Relaxed structures from a DFT study of interstitial Si in CdSe (P63mc)

They can include metastable forms and reference structures, such as a clean host or a free molecule. Learned potentials proposed many of the starting structures, and made any amorphous part.

A periodic cell (Cd24Se24Si, charge +2), relaxed in r2SCAN+rVV10:
49
Lattice="8.6326 0 -7.0431 -4.3163 7.476 -7.0431 4.3163 7.476 7.0431" pbc="T T T"
Si 4.305 7.468 -12.598
Se 4.324 4.951 -7.87
Se 2.122 8.703 -7.879
Se 6.477 8.749 -7.888
Cd 2.192 6.225 -7.022
Cd 6.427 6.268 -7.027
Cd 4.291 9.912 -7.028
Se 8.641 2.364 -4.465
Se -2.272 6.318 -4.454
Se 6.621 13.776 -4.457
Se 4.273 2.538 -4.394
Se 6.448 6.214 -4.402
Se 2.135 6.29 -4.399
Se 8.656 9.9 -4.392
Se 0.087 10.015 -4.397
Se 4.387 9.978 -4.405
Cd 2.144 1.288 -3.493
Cd 0.047 4.987 -3.54
Cd 4.275 5.023 -3.504
Cd 8.605 5.025 -3.544
Cd 6.499 8.689 -3.485
Cd 2.228 8.764 -3.489
Cd 4.286 12.433 -3.538
Cd 0.059 12.483 -3.492
Cd 6.346 1.335 -3.419
Cd -2.001 8.827 -3.431
Cd 8.661 12.293 -3.411
Se 8.506 4.897 -0.919
Se 4.278 4.978 -0.874
Se -0.029 5.116 -0.916
Se 2.172 8.73 -0.862
Se 6.479 8.696 -0.86
Se 4.424 12.395 -0.915
Se 2.134 1.252 -0.836
Se 10.791 8.684 -0.839
Se 0.007 12.457 -0.836
Cd -0.03 2.648 -0.179
Cd 10.65 6.112 -0.175
Cd 2.293 13.641 -0.173
Cd 4.295 2.511 0.012
Cd 6.407 6.224 0.015
Cd 2.173 6.257 0.023
Cd 4.332 9.916 0.03
Cd 8.621 9.923 0.016
Cd 0.028 9.954 0.016
Se 2.174 6.168 2.665
Se 6.517 6.278 2.658
Se 4.285 9.986 2.672
Cd 2.17 8.662 3.542

A periodic cell (Cd24Se24Si, charge +4), relaxed in r2SCAN+rVV10:
49
Lattice="8.6326 0 -7.0431 -4.3163 7.476 -7.0431 4.3163 7.476 7.0431" pbc="T T T"
Se 2.319 8.583 -8.06
Se 6.478 8.607 -7.997
Se 4.248 4.898 -7.944
Si 8.435 2.351 -7.116
Cd 6.357 6.137 -7.059
Cd 0.384 9.9 -7.118
Cd 4.395 9.942 -7.087
Cd 6.396 13.588 -7.085
Cd 2.129 6.135 -6.997
Cd 8.509 9.951 -6.997
Se 8.595 2.447 -4.779
Se -0.129 9.982 -4.497
Se 4.285 9.994 -4.469
Se 6.463 13.63 -4.478
Se 2.007 6.191 -4.355
Se 6.324 6.236 -4.44
Se 8.576 9.852 -4.38
Se 4.247 2.478 -4.31
Se -2.198 6.075 -4.34
Cd 2.196 8.688 -3.656
Cd 6.353 1.115 -3.632
Cd 4.194 4.994 -3.556
Cd 8.432 5.032 -3.592
Cd -2.173 8.529 -3.557
Cd -0.051 4.817 -3.473
Cd 6.379 8.709 -3.505
Cd 8.552 12.343 -3.534
Cd 4.308 12.452 -3.525
Cd 0.094 12.471 -3.448
Se 8.559 4.938 -0.986
Se 2.084 8.956 -1.029
Se 6.424 8.676 -0.874
Se -0.063 12.426 -0.865
Se 4.231 12.586 -0.901
Se 4.209 4.942 -0.85
Se 10.858 8.774 -0.799
Se 1.792 1.358 -0.74
Se -0.028 4.567 -0.711
Cd 4.324 10.089 -0.107
Cd 6.458 6.203 0.022
Cd 2.453 6.728 0.07
Cd 8.481 9.976 0.102
Cd 2.047 13.645 0.089
Cd 2.267 3.845 1.034
Se 2.122 6.145 2.642
Se 4.286 9.89 2.552
Se 6.477 6.238 2.651
Cd 6.39 8.704 3.535
Cd 2.153 8.781 3.501

A periodic cell (Cd24Se24Si), relaxed in r2SCAN+rVV10:
49
Lattice="8.6326 0 -7.0431 -4.3163 7.476 -7.0431 4.3163 7.476 7.0431" pbc="T T T"
Cd 4.368 5.195 -10.539
Cd 2.197 8.782 -10.504
Se 6.479 8.702 -7.983
Se 4.351 5.05 -7.893
Se 2.251 8.691 -7.866
Cd 4.363 2.565 -7.09
Cd 8.559 9.959 -7.074
Cd 2.164 6.227 -6.952
Cd -2.075 6.337 -6.968
Cd 6.524 6.269 -6.997
Cd 4.391 9.871 -6.918
Cd 6.408 13.547 -6.947
Cd 0.298 10.062 -6.721
Se 8.668 2.453 -4.457
Se 4.442 2.623 -4.46
Se 6.557 6.33 -4.354
Se 8.4 10.186 -4.43
Se 2.142 6.28 -4.301
Se -2.074 6.361 -4.328
Se 4.279 9.948 -4.288
Se 6.419 13.76 -4.319
Cd 10.326 8.514 -4.191
Se 0.088 10.41 -4.151
Cd -1.976 8.917 -3.598
Cd 8.617 4.91 -3.485
Cd -0.013 4.985 -3.45
Cd 4.382 5.098 -3.535
Cd 2.024 8.813 -3.45
Cd 2.42 1.293 -3.448
Cd 4.334 12.409 -3.354
Cd 6.426 8.766 -3.34
Se 10.015 8.222 -1.429
Se 4.439 4.952 -0.906
Se 2.616 1.308 -0.804
Se 8.588 4.832 -0.84
Se 0.003 4.981 -0.832
Se 2.139 8.719 -0.763
Se 6.421 8.757 -0.703
Se 4.336 12.378 -0.701
Se 0.064 12.487 -0.665
Cd 2.242 6.144 -0.193
Cd 0.231 2.457 -0.041
Cd 6.526 6.228 0.056
Cd 4.261 9.906 0.219
Se 2.119 6.005 2.441
Se 6.605 6.294 2.698
Se 4.205 9.851 2.998
Cd 4.293 6.09 3.957
Si 3.709 8.417 5.168

A periodic cell (Cd24Se24Si, charge +1, atomic moments summing to 0.5 μB), relaxed in r2SCAN+rVV10:
49
Lattice="8.6326 0 -7.0431 -4.3163 7.476 -7.0431 4.3163 7.476 7.0431" pbc="T T T"
Cd 4.343 5.156 -10.54
Cd 2.207 8.739 -10.528
Se 4.307 5.105 -7.905
Se 2.219 8.735 -7.894
Se 6.483 8.751 -7.936
Cd 4.21 2.667 -7.028
Cd -2.09 6.264 -6.996
Cd 2.129 6.276 -6.967
Cd 6.462 6.305 -6.977
Cd 4.361 9.948 -6.966
Cd 8.597 10.01 -7.049
Cd 6.386 13.643 -6.984
Cd 0.209 10.074 -6.879
Se 8.654 2.45 -4.468
Se 4.468 2.653 -4.414
Se -2.099 6.297 -4.362
Se 8.436 10.15 -4.404
Se 6.428 13.741 -4.353
Se 2.136 6.271 -4.324
Se 6.509 6.308 -4.345
Se 4.276 9.973 -4.332
Se 0.044 10.164 -4.264
Cd 10.371 8.641 -3.738
Cd 2.482 1.286 -3.513
Cd 8.583 4.906 -3.52
Cd 4.34 5.12 -3.455
Cd -2.088 8.807 -3.537
Cd -0.001 5.004 -3.448
Cd 2.112 8.766 -3.43
Cd 6.407 8.762 -3.407
Cd 4.352 12.421 -3.382
Se 10.565 8.652 -0.969
Se 8.598 4.925 -0.88
Se 2.434 1.294 -0.815
Se -0.05 5.013 -0.826
Se 4.344 5.033 -0.828
Se 2.132 8.732 -0.772
Se 6.461 8.731 -0.762
Se 0.012 12.53 -0.752
Se 4.341 12.382 -0.733
Cd 0.096 2.53 -0.041
Cd 2.144 6.207 -0.022
Cd 6.517 6.223 0.064
Cd 4.288 9.892 0.152
Se 2.088 6.163 2.614
Se 6.586 6.277 2.703
Se 4.282 9.872 2.927
Cd 4.347 5.242 3.652
Si 4.138 8.245 4.905

A periodic cell (Cd24Se24Si, charge +3, atomic moments summing to 0.5 μB), relaxed in r2SCAN+rVV10:
49
Lattice="8.6326 0 -7.0431 -4.3163 7.476 -7.0431 4.3163 7.476 7.0431" pbc="T T T"
Si 4.323 7.493 -12.203
Se 6.493 8.73 -7.859
Se 4.311 4.958 -7.85
Se 2.133 8.717 -7.847
Cd 2.17 6.227 -7.057
Cd 6.447 6.24 -7.063
Cd 4.313 9.933 -7.071
Se 6.716 13.85 -4.456
Se 8.637 2.243 -4.439
Se 4.229 2.567 -4.437
Se 6.431 6.204 -4.438
Se 2.131 6.301 -4.433
Se -2.382 6.379 -4.447
Se 8.642 9.867 -4.436
Se 0.123 10.04 -4.431
Se 4.393 9.963 -4.445
Cd 2.129 1.283 -3.523
Cd 4.265 5.037 -3.516
Cd 6.486 8.677 -3.507
Cd 2.234 8.761 -3.506
Cd 0.289 4.822 -3.429
Cd 8.619 5.288 -3.448
Cd -1.889 8.88 -3.363
Cd 8.637 12.183 -3.355
Cd 4.036 12.296 -3.434
Cd 6.219 1.393 -3.348
Se 2.168 1.261 -0.882
Se 8.576 4.935 -0.881
Se -0.019 5.034 -0.868
Se 4.296 4.986 -0.9
Se 2.171 8.717 -0.892
Se 6.473 8.701 -0.893
Se 10.764 8.705 -0.888
Se 0.011 12.436 -0.884
Se 4.368 12.422 -0.873
Cd -0.022 2.528 -0.184
Cd 10.745 6.175 -0.188
Cd 2.209 13.685 -0.185
Cd 4.294 2.532 -0.009
Cd 2.178 6.247 -0.028
Cd 6.428 6.23 -0.037
Cd 4.327 9.913 -0.023
Cd 8.606 9.919 -0.018
Cd 0.05 9.957 -0.015
Se 2.193 6.177 2.612
Se 6.503 6.295 2.605
Se 4.267 9.953 2.617
Cd 4.374 5.028 3.523
Cd 2.16 8.661 3.516

A periodic cell (Cd24Se24Si, charge +3, atomic moments summing to 0.6 μB), relaxed in r2SCAN+rVV10:
49
Lattice="8.6326 0 -7.0431 -4.3163 7.476 -7.0431 4.3163 7.476 7.0431" pbc="T T T"
Se 6.409 8.602 -7.993
Se 2.151 8.651 -8.022
Se 4.214 4.929 -7.949
Si 8.505 2.408 -7.1
Cd 6.395 6.09 -7.128
Cd 0.096 9.921 -7.136
Cd 4.295 9.905 -7.069
Cd 6.448 13.601 -7.089
Cd 4.189 2.523 -6.951
Cd 2.086 6.19 -7.025
Cd 8.493 9.882 -7.022
Se 8.536 2.425 -4.737
Se 6.414 6.237 -4.499
Se 6.411 13.652 -4.476
Se -2.196 6.143 -4.35
Se 2.079 6.154 -4.387
Se 0.02 9.924 -4.428
Se 4.295 9.957 -4.448
Se 8.568 9.952 -4.397
Se 4.189 2.457 -4.33
Cd 6.309 1.138 -3.608
Cd 4.294 4.983 -3.603
Cd 8.517 5.049 -3.588
Cd -2.122 8.614 -3.561
Cd 2.235 8.619 -3.573
Cd -0.036 4.861 -3.541
Cd 6.428 8.704 -3.54
Cd 10.75 8.898 -3.474
Cd 4.271 12.424 -3.536
Cd 8.538 12.44 -3.537
Cd 0.086 12.453 -3.471
Se 8.622 4.912 -0.979
Se 4.323 4.971 -0.938
Se 6.461 8.687 -0.904
Se 2.077 8.811 -0.949
Se -0.054 12.368 -0.875
Se 4.222 12.532 -0.907
Se 1.783 1.286 -0.79
Se -0.029 4.6 -0.787
Se 10.912 8.816 -0.751
Cd 4.304 10.018 -0.131
Cd 6.513 6.201 -0.042
Cd 2.475 6.535 0.101
Cd 2.037 13.606 0.074
Cd 2.222 3.868 1.304
Se 4.26 9.92 2.527
Se 6.469 6.222 2.603
Se 2.165 6.309 2.765
Cd 6.318 8.673 3.509

A periodic cell (Cd24Se24Si, charge +2), relaxed in r2SCAN+rVV10:
49
Lattice="8.6326 0 -7.0431 -4.3163 7.476 -7.0431 4.3163 7.476 7.0431" pbc="T T T"
Si 4.274 7.608 -9.108
Se 4.272 5.124 -7.96
Se 2.256 8.673 -7.982
Se 6.314 8.664 -7.98
Cd 8.645 2.464 -6.993
Cd 6.556 6.147 -6.956
Cd 1.997 6.155 -6.938
Cd 4.292 10.161 -6.905
Se 4.159 2.623 -4.431
Se -2.158 6.23 -4.355
Se 6.49 6.228 -4.36
Se 8.606 9.894 -4.421
Se 0.121 10.07 -4.441
Se 6.458 13.751 -4.352
Se 8.636 2.449 -4.312
Se 2.114 6.266 -4.349
Se 4.338 10.006 -4.329
Cd 6.272 1.363 -3.712
Cd -1.973 8.78 -3.696
Cd 8.613 12.363 -3.644
Cd 2.087 1.263 -3.489
Cd -0.007 4.961 -3.479
Cd 8.647 4.97 -3.499
Cd 4.3 5.084 -3.495
Cd 2.194 8.744 -3.5
Cd 6.459 8.701 -3.483
Cd 10.788 8.714 -3.478
Cd 4.295 12.509 -3.488
Se 4.327 5.036 -0.87
Se 8.596 5.065 -0.865
Se 2.084 8.692 -0.875
Se 6.415 8.784 -0.861
Se 4.225 12.433 -0.858
Se -0.08 12.473 -0.852
Se 2.173 1.223 -0.843
Se 0.025 4.942 -0.843
Se 10.761 8.781 -0.833
Cd 4.246 2.579 -0.019
Cd 2.15 6.222 0.047
Cd 6.453 6.306 0.043
Cd 10.745 6.287 0.034
Cd 4.226 9.949 0.033
Cd 0.016 10.009 0.003
Cd 8.579 9.984 -0.021
Cd 2.095 13.685 0.038
Se 2.138 6.238 2.675
Se 6.476 6.274 2.671
Se 4.268 9.978 2.665
Cd 4.315 5.072 3.55

A periodic cell (Cd24Se24Si, charge +2), relaxed in r2SCAN+rVV10:
49
Lattice="8.6326 0 -7.0431 -4.3163 7.476 -7.0431 4.3163 7.476 7.0431" pbc="T T T"
Si 4.329 7.901 -9.404
Se 2.282 8.691 -8.071
Se 6.36 8.693 -8.077
Se 4.307 5.003 -7.94
Cd 6.513 6.167 -7.057
Cd 8.643 2.409 -7.012
Cd 2.106 6.173 -7.039
Cd 4.317 10.123 -6.923
Se 0.249 10.131 -4.536
Se 4.095 2.665 -4.449
Se -2.103 6.226 -4.373
Se 6.546 6.221 -4.436
Se 2.115 6.262 -4.42
Se 4.381 9.964 -4.355
Se 8.631 9.956 -4.439
Se 6.472 13.718 -4.389
Se 8.653 2.329 -4.214
Cd 6.115 1.294 -3.782
Cd -1.762 8.765 -3.797
Cd 4.331 5.145 -3.555
Cd 8.653 12.42 -3.56
Cd 2.066 1.264 -3.468
Cd 0.041 4.932 -3.472
Cd 8.649 4.935 -3.497
Cd 2.233 8.71 -3.512
Cd 6.527 8.687 -3.511
Cd 10.76 8.697 -3.486
Cd 4.315 12.459 -3.495
Se 8.602 5.034 -0.872
Se 4.331 5.065 -0.925
Se 2.098 8.682 -0.89
Se 6.425 8.74 -0.892
Se 4.289 12.419 -0.869
Se -0.032 12.473 -0.88
Se 2.204 1.213 -0.819
Se 0.025 4.903 -0.822
Se 10.765 8.734 -0.829
Cd 4.315 2.599 -0.122
Cd 2.15 6.209 0.033
Cd 10.77 6.236 0.003
Cd 6.46 6.284 0.035
Cd 4.257 9.929 0.015
Cd 0.031 10.012 -0.018
Cd 8.572 9.969 -0.045
Cd 2.155 13.651 0.018
Se 2.139 6.208 2.665
Se 6.527 6.284 2.662
Se 4.252 9.953 2.654
Cd 4.353 5.105 3.529

A periodic cell (Cd24Se24Si, charge +1, atomic moments summing to 0.5 μB), relaxed in r2SCAN+rVV10:
49
Lattice="8.6326 0 -7.0431 -4.3163 7.476 -7.0431 4.3163 7.476 7.0431" pbc="T T T"
Cd 4.332 4.974 -10.51
Se 2.088 8.861 -8.05
Se 6.471 8.748 -7.902
Se 4.3 5.034 -7.783
Cd 6.545 6.26 -7.064
Cd 2.088 6.448 -7.09
Cd 4.279 9.975 -7.103
Cd -0.106 9.908 -7.01
Cd 8.639 9.943 -6.979
Cd 6.55 13.591 -7.007
Si 3.065 3.53 -6.262
Se 6.53 6.196 -4.454
Se 4.251 10.04 -4.469
Se 8.711 2.545 -4.418
Se 4.383 2.674 -4.421
Se 2.199 6.341 -4.422
Se 0.032 9.992 -4.388
Se 6.508 13.706 -4.372
Se -2.168 6.244 -4.349
Se 8.677 9.958 -4.305
Cd 6.404 8.729 -3.804
Cd 6.583 1.267 -3.642
Cd 0.057 5.041 -3.594
Cd 2.232 1.34 -3.499
Cd 8.676 5.02 -3.497
Cd -2.105 8.748 -3.505
Cd 4.315 12.496 -3.524
Cd 4.355 5.176 -3.404
Cd 2.166 8.78 -3.429
Se 6.068 8.321 -1.196
Se 0.007 5.007 -0.951
Se 2.094 1.194 -0.877
Se 8.654 5.007 -0.868
Se 10.938 8.589 -0.937
Se 0.042 12.39 -0.886
Se 4.325 12.515 -0.884
Se 4.217 4.908 -0.82
Se 2.189 8.782 -0.805
Cd 8.482 9.178 -0.735
Cd 0.019 2.574 0.001
Cd 2.121 6.28 -0.017
Cd 4.425 10.029 0.004
Cd 2.136 13.669 0.045
Cd 6.419 6.015 0.069
Se 2.195 6.199 2.616
Se 4.37 10.004 2.642
Se 6.507 6.321 2.665
Cd 2.268 8.669 3.444
Cd 4.37 5.01 3.513

A periodic cell (Cd24Se24Si, charge +1, atomic moments summing to 0.5 μB), relaxed in r2SCAN+rVV10:
49
Lattice="8.6326 0 -7.0431 -4.3163 7.476 -7.0431 4.3163 7.476 7.0431" pbc="T T T"
Cd 4.299 5.047 -10.544
Cd 6.456 8.75 -10.539
Se 4.268 5.143 -7.897
Se 6.537 8.632 -7.899
Se 2.103 8.753 -7.916
Cd 8.559 2.438 -7.083
Cd 4.316 2.689 -7.094
Cd 2.04 6.274 -7.029
Cd 4.357 9.715 -6.952
Cd -0.061 9.903 -6.974
Cd 8.57 10.032 -6.999
Cd 6.493 6.198 -6.939
Se 8.599 2.409 -4.457
Se 4.297 2.576 -4.419
Se -2.185 6.268 -4.381
Se 2.069 6.328 -4.39
Se -0.011 10.02 -4.352
Se 6.44 13.726 -4.376
Se 6.46 6.254 -4.278
Se 4.335 10.003 -4.326
Se 8.58 10.025 -4.345
Cd 8.682 4.915 -3.748
Cd 4.207 5.05 -3.601
Cd 6.417 1.274 -3.522
Cd -0.052 5.065 -3.451
Cd 2.156 8.793 -3.476
Cd 10.753 8.797 -3.517
Cd 4.265 12.521 -3.509
Cd 2.151 1.433 -3.382
Cd 6.485 8.742 -3.42
Se 8.912 4.583 -1.129
Se 4.096 4.878 -0.946
Se 10.684 8.733 -0.887
Se 4.256 12.446 -0.876
Se -0.081 12.509 -0.855
Se 2.115 1.202 -0.796
Se -0.018 4.957 -0.814
Se 2.108 8.8 -0.841
Se 6.411 8.697 -0.682
Cd 6.529 5.524 -0.644
Cd 10.646 6.244 0.018
Cd 2.087 6.329 -0.004
Cd 2.103 13.655 0.028
Cd 4.228 10.01 0.117
Si 7.733 7.292 0.905
Se 2.147 6.326 2.615
Se 6.388 6.387 2.672
Se 4.292 10.051 2.734
Cd 4.188 5 3.563

A periodic cell (Cd24Se24Si), relaxed in r2SCAN+rVV10:
49
Lattice="8.6326 0 -7.0431 -4.3163 7.476 -7.0431 4.3163 7.476 7.0431" pbc="T T T"
Cd 6.484 8.786 -10.459
Cd 4.234 4.982 -10.449
Si 7.164 4.398 -8.796
Se 3.926 5.008 -7.852
Se 2.075 8.871 -7.922
Se 6.392 8.694 -7.834
Cd 6.363 6.114 -7.12
Cd 1.878 6.396 -7.122
Cd 4.178 2.557 -6.979
Cd 4.275 10.004 -6.995
Cd 8.543 9.984 -7.039
Se 6.492 6.231 -4.474
Se 2.266 6.399 -4.499
Se 8.675 2.582 -4.36
Se 4.316 10.018 -4.352
Se 8.621 10.028 -4.403
Se -0.067 10.087 -4.38
Se 4.286 2.556 -4.337
Se 6.456 13.793 -4.317
Se -2.101 6.22 -4.15
Cd 0.248 4.862 -4.027
Cd 6.489 8.704 -3.596
Cd 6.489 1.361 -3.519
Cd 4.338 5.058 -3.497
Cd 8.677 5.108 -3.523
Cd 2.092 8.844 -3.536
Cd 4.316 12.5 -3.456
Cd 2.213 1.22 -3.405
Cd 10.855 9.094 -3.36
Se 0.873 4.504 -1.32
Se 6.501 8.647 -0.955
Se 8.631 4.997 -0.878
Se 2.038 8.718 -0.905
Se 2.223 1.041 -0.765
Se 4.336 5.084 -0.849
Se 4.15 12.389 -0.814
Se -0.1 12.486 -0.821
Se 10.731 8.778 -0.724
Cd 4.309 9.833 -0.183
Cd 4.216 2.602 0.01
Cd 0.087 2.322 0.077
Cd 6.507 6.219 0.058
Cd 10.714 6.257 0.097
Cd 2.174 6.315 0.153
Cd 2.048 13.561 0.221
Se 4.445 9.8 2.449
Se 6.48 6.233 2.689
Se 2.158 6.483 2.764
Cd 4.266 5.102 3.569

A periodic cell (Cd24Se24Si), relaxed in r2SCAN+rVV10:
49
Lattice="8.6326 0 -7.0431 -4.3163 7.476 -7.0431 4.3163 7.476 7.0431" pbc="T T T"
Cd 4.299 5.019 -10.57
Cd 6.461 8.72 -10.53
Se -1.283 8.214 -8.304
Se 4.297 5.01 -7.936
Se 2.287 8.738 -7.857
Se 6.5 8.769 -7.903
Cd 2.15 6.246 -7.037
Cd 6.399 6.298 -7.001
Cd 0.163 10.003 -6.964
Cd 4.398 10.027 -7.024
Cd 8.631 9.99 -7.009
Si 7.613 3.065 -6.612
Se 4.365 2.54 -4.496
Se -2.173 6.245 -4.424
Se 2.159 6.26 -4.397
Se 6.469 6.262 -4.368
Se -0.013 9.973 -4.356
Se 4.311 9.997 -4.386
Se 8.607 9.993 -4.374
Se 8.603 2.513 -4.251
Se 6.445 13.753 -4.349
Cd 4.309 4.995 -3.551
Cd -0.003 5.034 -3.538
Cd 8.614 5.019 -3.467
Cd 2.169 8.744 -3.507
Cd 6.443 8.749 -3.499
Cd 10.742 8.699 -3.53
Cd 4.307 12.471 -3.481
Cd 6.432 1.281 -3.435
Se 4.236 4.944 -0.906
Se -0.076 5.163 -0.919
Se 6.363 8.626 -0.865
Se 2.136 8.744 -0.863
Se 10.583 8.715 -0.913
Se 8.632 5.019 -0.84
Se 4.409 12.313 -0.846
Se -0.041 12.493 -0.842
Cd 0.964 1.933 -0.483
Cd 8.462 9.988 -0.083
Cd 6.411 6.134 -0.022
Cd 2.124 6.255 -0.002
Cd 2.222 13.501 0.006
Cd 10.756 6.286 0.061
Cd 4.287 9.88 0.106
Se 2.139 6.22 2.634
Se 6.444 6.154 2.608
Se 4.312 9.96 2.748
Cd 6.55 8.693 3.28
Cd 4.28 4.994 3.561

A periodic cell (Cd24Se24Si, charge +2), relaxed in r2SCAN+rVV10:
49
Lattice="8.6326 0 -7.0431 -4.3163 7.476 -7.0431 4.3163 7.476 7.0431" pbc="T T T"
Se 2.154 8.979 -8.077
Se 6.464 8.665 -7.927
Se 4.165 4.898 -7.754
Cd 1.983 6.553 -7.336
Cd 4.386 9.999 -7.059
Cd 6.427 6.19 -7.046
Cd 8.617 9.907 -7.029
Cd 6.529 13.598 -7.016
Si 2.523 3.937 -5.886
Se 4.252 2.597 -4.565
Se 2.228 6.13 -4.575
Se 8.697 2.55 -4.46
Se -2.203 6.221 -4.363
Se 6.575 6.242 -4.424
Se 0.013 9.922 -4.427
Se 4.355 9.935 -4.423
Se 8.688 9.958 -4.374
Se 6.464 13.713 -4.365
Cd 6.585 1.278 -3.662
Cd -0.03 4.999 -3.555
Cd 2.187 8.772 -3.55
Cd 8.718 5.005 -3.498
Cd -2.154 8.72 -3.518
Cd 6.518 8.721 -3.547
Cd 0.034 12.415 -3.527
Cd 4.303 12.423 -3.537
Cd 8.603 12.43 -3.505
Cd 4.495 5.075 -3.432
Se 11.026 8.583 -0.951
Se 2.201 1.188 -0.906
Se -0.053 4.987 -0.935
Se 4.279 5.012 -0.863
Se 8.653 5.004 -0.874
Se 2.13 8.672 -0.932
Se 6.48 8.68 -0.898
Se 0.023 12.373 -0.89
Se 4.289 12.448 -0.88
Cd 8.834 9.661 -0.291
Cd 4.267 9.906 -0.063
Cd 0.113 2.53 -0.046
Cd 4.255 2.529 -0.005
Cd 2.087 6.206 -0.015
Cd 6.479 6.185 0.004
Cd 2.109 13.668 0.031
Se 2.222 6.201 2.604
Se 6.49 6.203 2.631
Se 4.373 9.979 2.599
Cd 2.223 8.677 3.449
Cd 6.484 8.659 3.521

A periodic cell (Cd24Se24Si), relaxed in r2SCAN+rVV10:
49
Lattice="8.6326 0 -7.0431 -4.3163 7.476 -7.0431 4.3163 7.476 7.0431" pbc="T T T"
Cd 4.302 4.983 -10.414
Se 2.09 8.902 -8.088
Se 6.474 8.758 -7.887
Se 4.202 5.17 -7.729
Cd 6.527 6.249 -7.087
Cd 4.268 9.996 -7.108
Cd 1.998 6.513 -7.042
Cd -0.082 9.893 -6.967
Cd 6.581 13.504 -6.979
Si 3.357 3.221 -6.554
Se 6.498 6.196 -4.478
Se 4.213 10.063 -4.479
Se 8.669 2.531 -4.419
Se 4.285 2.759 -4.382
Se 2.142 6.391 -4.385
Se 6.5 13.726 -4.359
Se -2.21 6.249 -4.321
Se 0.041 9.984 -4.341
Se 8.662 9.981 -4.283
Cd 6.387 8.747 -3.829
Cd 6.456 1.327 -3.705
Cd 0.027 5.052 -3.558
Cd 2.159 1.384 -3.458
Cd 8.63 5.012 -3.506
Cd -2.13 8.762 -3.497
Cd 4.295 12.521 -3.526
Cd 4.302 5.246 -3.378
Cd 2.176 8.804 -3.284
Se 5.848 8.204 -1.322
Se 11.124 8.405 -1.051
Se 0.014 5.013 -0.918
Se 8.634 5.035 -0.87
Cd 8.562 8.88 -0.933
Se 0.047 12.295 -0.884
Se 4.267 12.589 -0.893
Se 2.115 1.19 -0.834
Se 4.188 4.872 -0.794
Se 2.377 8.887 -0.686
Cd 2.137 6.367 -0.08
Cd -0.004 2.552 -0.013
Cd 6.382 6.054 0.07
Cd 0.09 9.834 0.06
Cd 5.072 10.286 0.142
Cd 2.065 13.658 0.073
Se 2.156 6.145 2.567
Se 6.477 6.358 2.671
Se 4.313 10.034 2.666
Cd 2.247 8.621 3.363
Cd 4.345 5.025 3.52

A periodic cell (Cd48Se48Si), relaxed in r2SCAN+rVV10:
97
Lattice="0 0 14.0861 12.9489 7.476 0 0 14.9521 0" pbc="T T T"
Cd 0.04 9.914 0.036
Cd 4.244 10.005 0.041
Cd 8.741 17.323 0.044
Cd 10.726 21.063 0.033
Cd 2.221 6.293 0.106
Cd 10.868 13.741 0.086
Cd 2.211 13.794 0.058
Cd 4.608 17.543 0.111
Se 0.018 2.52 2.565
Se 6.47 6.285 2.594
Se 8.673 10.022 2.633
Se 6.458 13.745 2.64
Se 4.35 2.549 2.736
Se 2.162 6.276 2.745
Se 10.762 6.323 2.664
Se 0.015 9.997 2.675
Se 4.28 10.012 2.684
Se 2.197 13.796 2.703
Se 10.853 13.769 2.725
Se 8.672 17.436 2.68
Cd 8.596 5.005 3.449
Cd 0.01 12.521 3.425
Cd 6.474 8.77 3.45
Cd 8.644 12.544 3.464
Cd 2.147 1.333 3.575
Cd 0.025 4.958 3.583
Cd 4.349 5.043 3.561
Cd 2.145 8.769 3.637
Cd 10.837 8.817 3.571
Cd 4.324 12.498 3.574
Cd 6.5 16.223 3.567
Cd 10.836 16.26 3.644
Se 8.532 4.966 6.092
Se 6.417 8.748 6.102
Se 0.033 12.471 6.077
Se 8.633 12.613 6.115
Se 2.118 1.331 6.235
Se 4.311 5.07 6.205
Se 10.742 8.777 6.234
Se 4.303 12.491 6.211
Se 6.454 16.226 6.205
Se 2.079 8.763 6.269
Se 12.938 12.397 6.255
Se 10.833 16.272 6.276
Cd 10.755 21.12 6.764
Cd 8.513 10.115 6.862
Cd 4.322 2.572 7.037
Cd 2.124 13.756 7.023
Cd 2.127 6.253 7.091
Cd 6.482 6.297 7.089
Cd 4.283 9.983 7.062
Cd 6.45 13.741 7.1
Cd 10.824 13.754 7.072
Cd 8.618 17.465 7.088
Cd 12.907 9.937 7.246
Cd 12.941 17.563 7.275
Se 10.676 20.986 9.411
Se 8.395 10.238 9.52
Se 4.338 2.668 9.679
Se 2.08 6.282 9.739
Se 6.489 6.332 9.731
Se 4.224 9.967 9.7
Se 2.192 13.802 9.663
Se 6.427 13.755 9.738
Se 10.843 13.806 9.717
Se 8.619 17.428 9.717
Cd 10.279 8.54 9.812
Se 12.93 17.884 9.862
Se 12.775 9.894 10.021
Cd 1.953 8.826 10.517
Cd 10.924 16.352 10.498
Cd 8.573 4.958 10.612
Cd 4.293 5.151 10.619
Cd 6.418 8.831 10.607
Cd 4.27 12.448 10.568
Cd 8.664 12.66 10.62
Cd 2.323 16.247 10.625
Cd 6.412 16.262 10.576
Cd 12.912 12.496 10.708
Cd 12.85 20.987 10.955
Si 12.292 8.403 12.159
Se 9.972 8.249 12.591
Se 2.17 8.717 13.18
Se 6.423 8.819 13.244
Se 4.304 12.463 13.214
Se 6.593 16.148 13.212
Se 10.874 16.171 13.166
Se 8.58 19.802 13.247
Se 0.078 5.023 13.328
Se 4.352 5.037 13.254
Se 8.708 12.505 13.25
Se 2.555 16.238 13.256
Se 0.041 12.46 13.403
Cd 0.193 2.46 13.992
Cd 6.521 6.313 14.025
Cd 8.657 10.019 14.078
Cd 6.467 13.668 14.081
